Relaxed structures: NiAuSn6Bi2

The amount of In in NiAuSn6Bi2 was varied, by putting it in place of one Sn atom (site 1 of 3) in cells of 30 and 10 atoms. In each cell the atoms and the lattice relaxed.

NiAuSn6Bi2 (C2), relaxed in r2SCAN (our DFT code):
{"group": "C2", "cell": {"a": 6.522, "b": 11.908, "c": 6.519, "beta": 90.03}, "sites": [["Au", "2b", 0, 0.5079, 0.5], ["Bi", "4c", 0.1924, 0.3608, 0.1635], ["Ni", "2a", 0, 0.9943, 0], ["Sn", "4c", 0.152, 0.1227, 0.6793], ["Sn", "4c", 0.1639, 0.8672, 0.3226], ["Sn", "4c", 0.1804, 0.6079, 0.8531]]}

NiAuSn6Bi2 (C2), relaxed in PBE (SIESTA):
{"group": "C2", "cell": {"a": 6.628, "b": 11.965, "c": 6.61, "beta": 90.12}, "sites": [["Au", "2b", 0, 0.4944, 0.5], ["Bi", "4c", 0.1871, 0.6386, 0.8356], ["Ni", "2a", 0, 0.0051, 0], ["Sn", "4c", 0.1506, 0.8778, 0.3197], ["Sn", "4c", 0.1601, 0.1329, 0.6792], ["Sn", "4c", 0.1795, 0.3912, 0.1486]]}

In substituting for Sn (site 1 of 3) in NiAuSn6Bi2 (C2), 5.56% In, relaxed in PBEsol (our DFT code):
30
Lattice="-6.5235 -0.0282 -6.4587 -3.2219 -5.8365 6.3931 -3.2349 5.9138 6.4581" pbc="T T T"
Sn -7.51 1.423 -4.443
Sn -7.571 -1.58 -2.083
Sn -5.524 1.432 -2.085
Bi -4.474 -1.621 -1.081
Sn -8.59 1.279 -1.003
Ni -6.507 -0.063 -0.021
Ni -9.722 5.793 0.007
Sn -7.649 -4.582 0.897
Sn -4.412 1.294 0.93
Bi -8.524 -1.622 1.061
Bi -2.011 -1.618 1.07
Sn -5.435 -1.55 2.049
Sn -7.469 1.458 2.027
Sn -8.688 4.318 2.074
Au -6.485 -5.782 3.158
Au -9.754 0.109 3.191
Au -3.25 0.092 3.211
Sn -7.537 -1.537 4.355
Sn -5.494 1.489 4.361
Sn -4.304 4.379 4.397
Bi -10.946 -1.598 5.324
In -5.326 -4.543 5.41
Bi -4.451 -1.602 5.357
Sn -8.558 1.32 5.437
Ni -6.477 -0.025 6.419
Sn -4.391 1.328 7.381
Bi -8.512 -1.586 7.482
Sn -5.422 -1.517 8.487
Sn -7.465 1.497 8.47
Sn -5.505 1.504 10.807

In substituting for Sn (site 1 of 3) in NiAuSn6Bi2 (C2), 5.56% In, relaxed in r2SCAN (our DFT code):
30
Lattice="-6.5367 -0.0187 -6.4881 -3.2539 -5.9489 6.4571 -3.2633 6.0012 6.5005" pbc="T T T"
Sn -7.535 1.454 -4.452
Sn -7.642 -1.611 -2.069
Sn -5.531 1.455 -2.078
Bi -4.551 -1.664 -1.089
Sn -8.61 1.297 -0.971
Ni -6.54 -0.057 -0.005
Ni -9.759 5.895 0.018
Sn -7.703 -4.67 0.924
Sn -4.456 1.31 0.944
Bi -8.507 -1.671 1.098
Bi -1.966 -1.66 1.083
Sn -5.423 -1.587 2.062
Sn -7.511 1.479 2.06
Sn -8.69 4.377 2.08
Au -6.518 -5.859 3.205
Au -9.807 0.144 3.239
Au -3.271 0.12 3.245
Sn -7.616 -1.58 4.41
Sn -5.523 1.508 4.409
Sn -4.369 4.443 4.433
Bi -11.061 -1.655 5.374
Bi -4.539 -1.652 5.398
In -5.357 -4.638 5.493
Sn -8.597 1.321 5.516
Ni -6.521 -0.026 6.481
Sn -4.441 1.332 7.432
Bi -8.521 -1.643 7.549
Sn -5.431 -1.561 8.546
Sn -7.524 1.503 8.552
Sn -5.553 1.507 10.903

In substituting for Sn (site 1 of 3) in NiAuSn6Bi2 (C2), 5.56% In, relaxed in PBE (SIESTA):
30
Lattice="-6.6717 -0.0191 -6.5964 -3.2907 -5.9667 6.5339 -3.2995 6.0187 6.5779" pbc="T T T"
Sn -7.673 1.451 -4.536
Sn -7.739 -1.61 -2.123
Sn -5.649 1.458 -2.129
Bi -4.584 -1.66 -1.108
Sn -8.773 1.304 -1.023
Ni -6.65 -0.049 -0.027
Ni -9.936 5.922 -0.011
Sn -7.828 -4.676 0.919
Sn -4.521 1.32 0.947
Bi -8.699 -1.661 1.075
Bi -2.046 -1.656 1.088
Sn -5.55 -1.586 2.075
Sn -7.631 1.477 2.066
Sn -8.878 4.4 2.09
Au -6.625 -5.906 3.232
Au -9.967 0.099 3.25
Au -3.315 0.086 3.271
Sn -7.699 -1.578 4.447
Sn -5.611 1.502 4.447
Sn -4.391 4.457 4.481
Bi -11.193 -1.65 5.426
In -5.444 -4.647 5.537
Bi -4.556 -1.651 5.462
Sn -8.736 1.332 5.548
Ni -6.616 -0.025 6.546
Sn -4.491 1.339 7.529
Bi -8.689 -1.638 7.627
Sn -5.535 -1.567 8.646
Sn -7.619 1.501 8.64
Sn -5.619 1.505 11.028

In substituting for Sn (site 1 of 3) in NiAuSn6Bi2 (C2), 16.7% In, relaxed in PBEsol (our DFT code):
10
Lattice="-0.0343 -0.0338 -6.4641 -6.4956 0.0404 -0.0343 3.2105 5.8142 0.0485" pbc="T T T"
Ni -3.293 5.722 -6.435
Sn -4.427 1.265 -5.535
Bi 1.138 4.183 -5.352
Sn -1.011 1.409 -4.423
Sn -2.272 4.272 -4.355
Au -3.282 0.064 -3.252
Sn -5.527 1.455 -2.092
Sn 2.157 4.305 -2.026
In -2.102 1.278 -0.995
Bi -1.237 4.215 -1.039

In substituting for Sn (site 1 of 3) in NiAuSn6Bi2 (C2), 16.7% In, relaxed in r2SCAN (our DFT code):
10
Lattice="-0.0336 -0.027 -6.5042 -6.5321 0.027 -0.0336 3.2413 5.9108 0.0417" pbc="T T T"
Ni -3.297 5.818 -6.481
Sn -4.477 1.277 -5.571
Bi 1.193 4.251 -5.407
Sn -1.025 1.432 -4.437
Sn -2.252 4.337 -4.396
Au -3.297 0.072 -3.271
Sn -5.542 1.47 -2.1
Sn 2.166 4.383 -2.051
Bi -1.266 4.269 -1.053
In -2.104 1.293 -0.986

In substituting for Sn (site 1 of 3) in NiAuSn6Bi2 (C2), 16.7% In, relaxed in PBE (SIESTA):
10
Lattice="-0.0395 -0.0292 -6.5992 -6.6381 0.0265 -0.0394 3.2943 5.9419 0.0469" pbc="T T T"
Ni -3.357 5.851 -6.578
Sn -4.544 1.288 -5.652
Bi 1.18 4.277 -5.474
Sn -1.031 1.433 -4.513
Sn -2.311 4.355 -4.465
Au -3.349 0.061 -3.32
Sn -5.651 1.471 -2.137
Sn 2.22 4.396 -2.064
Bi -1.256 4.296 -1.069
In -2.151 1.308 -1.01
